Relaxed structures: WSiC2

Biaxial strain was applied to WSiC2 in the (11-20) plane. Positive strain is tensile. Indices refer to the conventional cell of the ordered crystal (P63mc). The atoms and the rest of the lattice relaxed, so that the only stress is the imposed one.

WSiC2 (P63mc), -1% biaxial strain in the (11-20) plane, relaxed in PBEsol (VASP):
{"group": "Cmc2_1", "cell": {"a": 3.105, "b": 5.286, "c": 11.111}, "sites": [["C", "4a", 0, 0.001, 0.4907], ["C", "4a", 0, 0.3342, 0.2665], ["Si", "4a", 0, 0.3362, 0.4401], ["W", "4a", 0, 0.0031, 0.6787]]}

WSiC2 (P63mc), -2% biaxial strain in the (11-20) plane, relaxed in PBEsol (VASP):
{"group": "Cmc2_1", "cell": {"a": 3.13, "b": 5.233, "c": 10.999}, "sites": [["C", "4a", 0, 0.0014, 0.4902], ["C", "4a", 0, 0.3352, 0.2665], ["Si", "4a", 0, 0.3388, 0.4403], ["W", "4a", 0, 0.006, 0.6789]]}

WSiC2 (P63mc), -3% biaxial strain in the (11-20) plane, relaxed in PBEsol (VASP):
{"group": "Cmc2_1", "cell": {"a": 3.16, "b": 5.18, "c": 10.886}, "sites": [["C", "4a", 0, 0.0014, 0.4897], ["C", "4a", 0, 0.3367, 0.2664], ["Si", "4a", 0, 0.3414, 0.4406], ["W", "4a", 0, 0.0089, 0.6793]]}

WSiC2 (P63mc), -3% biaxial strain in the (11-20) plane, other dimensions held, relaxed in PBEsol (VASP):
{"group": "Cmc2_1", "cell": {"a": 3.083, "b": 5.18, "c": 10.886}, "sites": [["C", "4a", 0, 0.0014, 0.4897], ["C", "4a", 0, 0.3347, 0.2676], ["Si", "4a", 0, 0.3386, 0.4403], ["W", "4a", 0, 0.0055, 0.6783]]}
